Relaxed structures: Pb2BiNbO6

Biaxial strain was applied to Pb2BiNbO6 in the (010) plane. Positive strain is tensile. Indices refer to the conventional cell of the ordered crystal (Amm2). The atoms and the rest of the lattice relaxed, so that the only stress is the imposed one.

Pb2BiNbO6 (Amm2), unstable to distortion according to a learned potential, relaxed in r2SCAN (our DFT code):
{"group": "Amm2", "cell": {"a": 8.037, "b": 6.402, "c": 6.606}, "sites": [["Bi", "2b", 0.5, 0, 0.496], ["Nb", "2a", 0, 0, 0.4722], ["O", "4c", 0.2199, 0, 0.5857], ["O", "4d", 0, 0.2294, 0.3083], ["O", "4e", 0.5, 0.2073, 0.8043], ["Pb", "4c", 0.2689, 0, 0.9246]]}

Pb2BiNbO6 (Amm2), unstable to distortion according to a learned potential, relaxed in PBE (our DFT code):
{"group": "Amm2", "cell": {"a": 8.058, "b": 6.392, "c": 7.097}, "sites": [["Bi", "2b", 0.5, 0, 0.4974], ["Nb", "2a", 0, 0, 0.4714], ["O", "4c", 0.2168, 0, 0.5849], ["O", "4d", 0, 0.2302, 0.3192], ["O", "4e", 0.5, 0.2194, 0.811], ["Pb", "4c", 0.2658, 0, 0.9075]]}

Pb2BiNbO6 (Amm2), unstable to distortion according to a learned potential, relaxed in RPBE (SIESTA) (doubtful: it relaxed to a cell whose proportions differ from the given one's by over 8%):
{"group": "Amm2", "cell": {"a": 8.141, "b": 6.48, "c": 7.39}, "sites": [["Bi", "2b", 0.5, 0, 0.4992], ["Nb", "2a", 0, 0, 0.4695], ["O", "4c", 0.2139, 0, 0.5834], ["O", "4d", 0, 0.229, 0.3233], ["O", "4e", 0.5, 0.2218, 0.8128], ["Pb", "4c", 0.2633, 0, 0.9032]]}

Pb2BiNbO6 (Amm2), -1% biaxial strain in the (010) plane, relaxed in r2SCAN (our DFT code):
{"group": "Amm2", "cell": {"a": 7.956, "b": 6.461, "c": 6.541}, "sites": [["Bi", "2b", 0.5, 0, 0.4948], ["Nb", "2a", 0, 0, 0.4697], ["O", "4c", 0.2202, 0, 0.587], ["O", "4d", 0, 0.2278, 0.3048], ["O", "4e", 0.5, 0.2048, 0.8042], ["Pb", "4c", 0.2686, 0, 0.9288]]}

Pb2BiNbO6 (Amm2), -1% biaxial strain in the (010) plane, relaxed in PBE (our DFT code):
{"group": "Amm2", "cell": {"a": 7.977, "b": 6.442, "c": 7.026}, "sites": [["Bi", "2b", 0.5, 0, 0.4968], ["Nb", "2a", 0, 0, 0.4691], ["O", "4c", 0.2171, 0, 0.5862], ["O", "4d", 0, 0.2289, 0.3158], ["O", "4e", 0.5, 0.217, 0.8105], ["Pb", "4c", 0.2653, 0, 0.9117]]}

Pb2BiNbO6 (Amm2), -1% biaxial strain in the (010) plane, relaxed in RPBE (SIESTA) (doubtful: it relaxed to a cell whose proportions differ from the given one's by over 8%):
{"group": "Amm2", "cell": {"a": 8.056, "b": 6.525, "c": 7.328}, "sites": [["Bi", "2b", 0.5, 0, 0.4991], ["Nb", "2a", 0, 0, 0.467], ["O", "4c", 0.2139, 0, 0.5844], ["O", "4d", 0, 0.228, 0.32], ["O", "4e", 0.5, 0.22, 0.8126], ["Pb", "4c", 0.2626, 0, 0.907]]}

Pb2BiNbO6 (Amm2), -2% biaxial strain in the (010) plane, relaxed in r2SCAN (our DFT code):
{"group": "Amm2", "cell": {"a": 7.876, "b": 6.523, "c": 6.475}, "sites": [["Bi", "2b", 0.5, 0, 0.4934], ["Nb", "2a", 0, 0, 0.467], ["O", "4c", 0.2204, 0, 0.5885], ["O", "4d", 0, 0.2261, 0.3011], ["O", "4e", 0.5, 0.2024, 0.8042], ["Pb", "4c", 0.2683, 0, 0.9329]]}

Pb2BiNbO6 (Amm2), -2% biaxial strain in the (010) plane, relaxed in PBE (our DFT code):
{"group": "Amm2", "cell": {"a": 7.896, "b": 6.496, "c": 6.955}, "sites": [["Bi", "2b", 0.5, 0, 0.496], ["Nb", "2a", 0, 0, 0.4667], ["O", "4c", 0.2173, 0, 0.5875], ["O", "4d", 0, 0.2275, 0.3123], ["O", "4e", 0.5, 0.2144, 0.81], ["Pb", "4c", 0.2647, 0, 0.9158]]}

Pb2BiNbO6 (Amm2), -2% biaxial strain in the (010) plane, relaxed in RPBE (SIESTA) (doubtful: it relaxed to a cell whose proportions differ from the given one's by over 8%):
{"group": "Amm2", "cell": {"a": 7.975, "b": 6.573, "c": 7.254}, "sites": [["Bi", "2b", 0.5, 0, 0.4987], ["Nb", "2a", 0, 0, 0.4645], ["O", "4c", 0.214, 0, 0.5857], ["O", "4d", 0, 0.2268, 0.3164], ["O", "4e", 0.5, 0.2178, 0.8121], ["Pb", "4c", 0.262, 0, 0.9111]]}

Pb2BiNbO6 (Amm2), -3% biaxial strain in the (010) plane, relaxed in r2SCAN (our DFT code):
{"group": "Amm2", "cell": {"a": 7.795, "b": 6.586, "c": 6.409}, "sites": [["Bi", "2b", 0.5, 0, 0.4919], ["Nb", "2a", 0, 0, 0.4643], ["O", "4c", 0.2206, 0, 0.5901], ["O", "4d", 0, 0.2243, 0.2973], ["O", "4e", 0.5, 0.2, 0.8044], ["Pb", "4c", 0.2681, 0, 0.9371]]}

Pb2BiNbO6 (Amm2), -3% biaxial strain in the (010) plane, relaxed in PBE (our DFT code):
{"group": "Amm2", "cell": {"a": 7.816, "b": 6.553, "c": 6.884}, "sites": [["Bi", "2b", 0.5, 0, 0.4951], ["Nb", "2a", 0, 0, 0.4641], ["O", "4c", 0.2174, 0, 0.589], ["O", "4d", 0, 0.226, 0.3086], ["O", "4e", 0.5, 0.2118, 0.8097], ["Pb", "4c", 0.2642, 0, 0.92]]}

Pb2BiNbO6 (Amm2), -3% biaxial strain in the (010) plane, relaxed in RPBE (SIESTA) (doubtful: it relaxed to a cell whose proportions differ from the given one's by over 8%):
{"group": "Amm2", "cell": {"a": 7.894, "b": 6.624, "c": 7.18}, "sites": [["Bi", "2b", 0.5, 0, 0.4984], ["Nb", "2a", 0, 0, 0.4619], ["O", "4c", 0.214, 0, 0.5871], ["O", "4d", 0, 0.2254, 0.3127], ["O", "4e", 0.5, 0.2156, 0.8117], ["Pb", "4c", 0.2613, 0, 0.9153]]}

Pb2BiNbO6 (Amm2), -3% biaxial strain in the (010) plane, other dimensions held, relaxed in r2SCAN (our DFT code):
{"group": "Amm2", "cell": {"a": 7.795, "b": 6.402, "c": 6.409}, "sites": [["Bi", "2b", 0.5, 0, 0.4911], ["Nb", "2a", 0, 0, 0.4677], ["O", "4c", 0.2209, 0, 0.5892], ["O", "4d", 0, 0.231, 0.2995], ["O", "4e", 0.5, 0.2028, 0.8013], ["Pb", "4c", 0.2668, 0, 0.9376]]}

Pb2BiNbO6 (Amm2), -3% biaxial strain in the (010) plane, other dimensions held, relaxed in PBE (our DFT code):
{"group": "Amm2", "cell": {"a": 7.816, "b": 6.392, "c": 6.884}, "sites": [["Bi", "2b", 0.5, 0, 0.4965], ["Nb", "2a", 0, 0, 0.4666], ["O", "4c", 0.2174, 0, 0.5889], ["O", "4d", 0, 0.2314, 0.3099], ["O", "4e", 0.5, 0.2144, 0.8056], ["Pb", "4c", 0.2636, 0, 0.921]]}

Pb2BiNbO6 (Amm2), -3% biaxial strain in the (010) plane, other dimensions held, relaxed in RPBE (SIESTA) (doubtful: it relaxed to a cell whose proportions differ from the given one's by over 8%):
{"group": "Amm2", "cell": {"a": 7.894, "b": 6.481, "c": 7.18}, "sites": [["Bi", "2b", 0.5, 0, 0.4998], ["Nb", "2a", 0, 0, 0.4638], ["O", "4c", 0.214, 0, 0.5871], ["O", "4d", 0, 0.2302, 0.3138], ["O", "4e", 0.5, 0.2178, 0.808], ["Pb", "4c", 0.2611, 0, 0.9163]]}
